Relaxed structures: Sn2Ge2Se3Te

In Sn2Ge2Se3Te, every Ge atom was replaced by Zn, Cd, Hg or Pb. Each began in the structure of Sn2Ge2Se3Te, and the atoms and the lattice relaxed within its symmetry.

Sn2Cd2Se3Te (Pmmm), held on the lattice of Sn2Ge2Se3Te, relaxed in PBE (VASP):
{"group": "Pmmm", "cell": {"a": 4.233, "b": 5.952, "c": 8.46}, "sites": [["Cd", "1a", 0, 0, 0], ["Cd", "1c", 0, 0, 0.5], ["Se", "1e", 0, 0.5, 0], ["Se", "2s", 0.5, 0, 0.2413], ["Sn", "2t", 0.5, 0.5, 0.2355], ["Te", "1g", 0, 0.5, 0.5]]}
